Relaxed structures: Ga4Al2P3Sb3

In Ga4Al2P3Sb3, one Ga atom in 12 (site 2 of 4) was replaced by Si, Ge or Pb. All runs used one cell of 36 atoms, in which the atoms and the lattice relaxed.

Ga4Al2P3Sb3 (P3m1), relaxed in r2SCAN+SOC:
{"group": "P3m1", "cell": {"a": 4.104, "c": 20.196}, "sites": [["Al", "1b", "1/3", "2/3", 0.1584], ["Al", "1b", "1/3", "2/3", 0.6744], ["Ga", "1a", 0, 0, 0.007], ["Ga", "1a", 0, 0, 0.4916], ["Ga", "1c", "2/3", "1/3", 0.3409], ["Ga", "1c", "2/3", "1/3", 0.8255], ["P", "1a", 0, 0, 0.3753], ["P", "1b", "1/3", "2/3", 0.0413], ["P", "1c", "2/3", "1/3", 0.7082], ["Sb", "1a", 0, 0, 0.8756], ["Sb", "1b", "1/3", "2/3", 0.5423], ["Sb", "1c", "2/3", "1/3", 0.2098]]}

Ga4Al2P3Sb3 (P3m1), relaxed in HSE06:
{"group": "P3m1", "cell": {"a": 4.104, "c": 20.203}, "sites": [["Al", "1c", "2/3", "1/3", 0.1588], ["Al", "1c", "2/3", "1/3", 0.6741], ["Ga", "1a", 0, 0, 0.0061], ["Ga", "1a", 0, 0, 0.4927], ["Ga", "1b", "1/3", "2/3", 0.3406], ["Ga", "1b", "1/3", "2/3", 0.8255], ["P", "1a", 0, 0, 0.3758], ["P", "1b", "1/3", "2/3", 0.708], ["P", "1c", "2/3", "1/3", 0.0415], ["Sb", "1a", 0, 0, 0.8751], ["Sb", "1b", "1/3", "2/3", 0.2095], ["Sb", "1c", "2/3", "1/3", 0.5424]]}

Si substituting for Ga (site 2 of 4) in Ga4Al2P3Sb3 (P3m1), 1 in 12, relaxed in r2SCAN:
{"group": "P31m", "cell": {"a": 7.136, "c": 20.068}, "sites": [["Al", "3c", 0, 0.333, 0.1588], ["Al", "3c", 0, 0.3357, 0.6744], ["Ga", "1a", 0, 0, 0.3422], ["Ga", "2b", "1/3", "2/3", 0.342], ["Ga", "2b", "1/3", "2/3", 0.8234], ["Ga", "3c", 0, 0.6656, 0.4922], ["Ga", "3c", 0, 0.6706, 0.009], ["P", "1a", 0, 0, 0.7102], ["P", "2b", "1/3", "2/3", 0.7066], ["P", "3c", 0, 0.333, 0.0402], ["P", "3c", 0, 0.6661, 0.3752], ["Sb", "1a", 0, 0, 0.2097], ["Sb", "2b", "1/3", "2/3", 0.2094], ["Sb", "3c", 0, 0.3318, 0.5423], ["Sb", "3c", 0, 0.6711, 0.8747], ["Si", "1a", 0, 0, 0.8244]]}

Si substituting for Ga (site 2 of 4) in Ga4Al2P3Sb3 (P3m1), 1 in 12, relaxed in PBEsol:
{"group": "P31m", "cell": {"a": 7.112, "c": 20.007}, "sites": [["Al", "3c", 0, 0.3331, 0.1586], ["Al", "3c", 0, 0.3354, 0.6747], ["Ga", "1a", 0, 0, 0.3425], ["Ga", "2b", "1/3", "2/3", 0.3423], ["Ga", "2b", "1/3", "2/3", 0.8231], ["Ga", "3c", 0, 0.6655, 0.4922], ["Ga", "3c", 0, 0.6705, 0.0092], ["P", "1a", 0, 0, 0.71], ["P", "2b", "1/3", "2/3", 0.7062], ["P", "3c", 0, 0.3333, 0.0398], ["P", "3c", 0, 0.6661, 0.375], ["Sb", "1a", 0, 0, 0.2099], ["Sb", "2b", "1/3", "2/3", 0.2097], ["Sb", "3c", 0, 0.3317, 0.5425], ["Sb", "3c", 0, 0.6708, 0.8749], ["Si", "1a", 0, 0, 0.8245]]}

Si substituting for Ga (site 2 of 4) in Ga4Al2P3Sb3 (P3m1), 1 in 12, relaxed in r2SCAN+SOC:
{"group": "P31m", "cell": {"a": 7.136, "c": 20.065}, "sites": [["Al", "3c", 0, 0.333, 0.1588], ["Al", "3c", 0, 0.3357, 0.6744], ["Ga", "1a", 0, 0, 0.3422], ["Ga", "2b", "1/3", "2/3", 0.342], ["Ga", "2b", "1/3", "2/3", 0.8234], ["Ga", "3c", 0, 0.6658, 0.4922], ["Ga", "3c", 0, 0.6706, 0.009], ["P", "1a", 0, 0, 0.7102], ["P", "2b", "1/3", "2/3", 0.7067], ["P", "3c", 0, 0.333, 0.0402], ["P", "3c", 0, 0.6661, 0.3752], ["Sb", "1a", 0, 0, 0.2097], ["Sb", "2b", "1/3", "2/3", 0.2094], ["Sb", "3c", 0, 0.332, 0.5423], ["Sb", "3c", 0, 0.6711, 0.8747], ["Si", "1a", 0, 0, 0.8244]]}

Si substituting for Ga (site 2 of 4) in Ga4Al2P3Sb3 (P3m1), 1 in 12, relaxed in HSE06:
{"group": "P31m", "cell": {"a": 7.128, "c": 20.077}, "sites": [["Al", "3c", 0, 0.334, 0.1583], ["Al", "3c", 0, 0.3351, 0.6758], ["Ga", "1a", 0, 0, 0.3414], ["Ga", "2b", "1/3", "2/3", 0.3414], ["Ga", "2b", "1/3", "2/3", 0.8225], ["Ga", "3c", 0, 0.6658, 0.4933], ["Ga", "3c", 0, 0.6701, 0.0082], ["P", "1a", 0, 0, 0.7111], ["P", "2b", "1/3", "2/3", 0.7061], ["P", "3c", 0, 0.3351, 0.0399], ["P", "3c", 0, 0.6663, 0.3758], ["Sb", "1a", 0, 0, 0.2087], ["Sb", "2b", "1/3", "2/3", 0.2091], ["Sb", "3c", 0, 0.3317, 0.5434], ["Sb", "3c", 0, 0.6713, 0.8738], ["Si", "1a", 0, 0, 0.8246]]}

Ge substituting for Ga (site 2 of 4) in Ga4Al2P3Sb3 (P3m1), 1 in 12, relaxed in r2SCAN:
{"group": "P31m", "cell": {"a": 7.137, "c": 20.145}, "sites": [["Al", "3c", 0, 0.3327, 0.1594], ["Al", "3c", 0, 0.3348, 0.6731], ["Ga", "1a", 0, 0, 0.3422], ["Ga", "2b", "1/3", "2/3", 0.3419], ["Ga", "2b", "1/3", "2/3", 0.8233], ["Ga", "3c", 0, 0.6661, 0.4916], ["Ga", "3c", 0, 0.6684, 0.0096], ["Ge", "1a", 0, 0, 0.8255], ["P", "1a", 0, 0, 0.7065], ["P", "2b", "1/3", "2/3", 0.7066], ["P", "3c", 0, 0.3325, 0.0412], ["P", "3c", 0, 0.6663, 0.375], ["Sb", "1a", 0, 0, 0.2103], ["Sb", "2b", "1/3", "2/3", 0.2097], ["Sb", "3c", 0, 0.3325, 0.5414], ["Sb", "3c", 0, 0.6625, 0.8762]]}

Ge substituting for Ga (site 2 of 4) in Ga4Al2P3Sb3 (P3m1), 1 in 12, relaxed in PBEsol:
{"group": "P31m", "cell": {"a": 7.119, "c": 20.057}, "sites": [["Al", "3c", 0, 0.3329, 0.1592], ["Al", "3c", 0, 0.3347, 0.6738], ["Ga", "1a", 0, 0, 0.3426], ["Ga", "2b", "1/3", "2/3", 0.3423], ["Ga", "2b", "1/3", "2/3", 0.8228], ["Ga", "3c", 0, 0.6659, 0.4918], ["Ga", "3c", 0, 0.6684, 0.0095], ["Ge", "1a", 0, 0, 0.8254], ["P", "1a", 0, 0, 0.7066], ["P", "2b", "1/3", "2/3", 0.7061], ["P", "3c", 0, 0.333, 0.0406], ["P", "3c", 0, 0.6662, 0.3749], ["Sb", "1a", 0, 0, 0.2104], ["Sb", "2b", "1/3", "2/3", 0.21], ["Sb", "3c", 0, 0.3322, 0.5418], ["Sb", "3c", 0, 0.6623, 0.876]]}

Ge substituting for Ga (site 2 of 4) in Ga4Al2P3Sb3 (P3m1), 1 in 12, relaxed in r2SCAN+SOC:
{"group": "P31m", "cell": {"a": 7.136, "c": 20.144}, "sites": [["Al", "3c", 0, 0.3327, 0.1594], ["Al", "3c", 0, 0.3348, 0.673], ["Ga", "1a", 0, 0, 0.3422], ["Ga", "2b", "1/3", "2/3", 0.3419], ["Ga", "2b", "1/3", "2/3", 0.8233], ["Ga", "3c", 0, 0.6662, 0.4916], ["Ga", "3c", 0, 0.6684, 0.0096], ["Ge", "1a", 0, 0, 0.8254], ["P", "1a", 0, 0, 0.7065], ["P", "2b", "1/3", "2/3", 0.7066], ["P", "3c", 0, 0.3325, 0.0413], ["P", "3c", 0, 0.6663, 0.375], ["Sb", "1a", 0, 0, 0.2103], ["Sb", "2b", "1/3", "2/3", 0.2097], ["Sb", "3c", 0, 0.3326, 0.5414], ["Sb", "3c", 0, 0.6625, 0.8762]]}

Pb substituting for Ga (site 2 of 4) in Ga4Al2P3Sb3 (P3m1), 1 in 12, relaxed in r2SCAN:
{"group": "P31m", "cell": {"a": 7.172, "c": 20.304}, "sites": [["Al", "3c", 0, 0.3316, 0.1612], ["Al", "3c", 0, 0.3359, 0.6697], ["Ga", "1a", 0, 0, 0.3421], ["Ga", "2b", "1/3", "2/3", 0.3417], ["Ga", "2b", "1/3", "2/3", 0.8225], ["Ga", "3c", 0, 0.6639, 0.0124], ["Ga", "3c", 0, 0.6674, 0.4901], ["P", "1a", 0, 0, 0.6952], ["P", "2b", "1/3", "2/3", 0.7059], ["P", "3c", 0, 0.3304, 0.0439], ["P", "3c", 0, 0.667, 0.3743], ["Pb", "1a", 0, 0, 0.8267], ["Sb", "1a", 0, 0, 0.2116], ["Sb", "2b", "1/3", "2/3", 0.2103], ["Sb", "3c", 0, 0.3348, 0.539], ["Sb", "3c", 0, 0.6357, 0.8806]]}

Pb substituting for Ga (site 2 of 4) in Ga4Al2P3Sb3 (P3m1), 1 in 12, relaxed in PBEsol:
{"group": "P31m", "cell": {"a": 7.147, "c": 20.234}, "sites": [["Al", "3c", 0, 0.3314, 0.1609], ["Al", "3c", 0, 0.3358, 0.6701], ["Ga", "1a", 0, 0, 0.3425], ["Ga", "2b", "1/3", "2/3", 0.3419], ["Ga", "2b", "1/3", "2/3", 0.8218], ["Ga", "3c", 0, 0.6642, 0.0125], ["Ga", "3c", 0, 0.6671, 0.4901], ["P", "1a", 0, 0, 0.6956], ["P", "2b", "1/3", "2/3", 0.7053], ["P", "3c", 0, 0.3305, 0.0434], ["P", "3c", 0, 0.6668, 0.3742], ["Pb", "1a", 0, 0, 0.8271], ["Sb", "1a", 0, 0, 0.2121], ["Sb", "2b", "1/3", "2/3", 0.2105], ["Sb", "3c", 0, 0.3344, 0.5392], ["Sb", "3c", 0, 0.6346, 0.8807]]}

Pb substituting for Ga (site 2 of 4) in Ga4Al2P3Sb3 (P3m1), 1 in 12, relaxed in r2SCAN+SOC:
{"group": "P31m", "cell": {"a": 7.17, "c": 20.3}, "sites": [["Al", "3c", 0, 0.3316, 0.1612], ["Al", "3c", 0, 0.3358, 0.6698], ["Ga", "1a", 0, 0, 0.3421], ["Ga", "2b", "1/3", "2/3", 0.3417], ["Ga", "2b", "1/3", "2/3", 0.8225], ["Ga", "3c", 0, 0.6641, 0.0124], ["Ga", "3c", 0, 0.6674, 0.4901], ["P", "1a", 0, 0, 0.6953], ["P", "2b", "1/3", "2/3", 0.7059], ["P", "3c", 0, 0.3305, 0.0439], ["P", "3c", 0, 0.6669, 0.3743], ["Pb", "1a", 0, 0, 0.8267], ["Sb", "1a", 0, 0, 0.2116], ["Sb", "2b", "1/3", "2/3", 0.2102], ["Sb", "3c", 0, 0.3347, 0.539], ["Sb", "3c", 0, 0.6364, 0.8805]]}
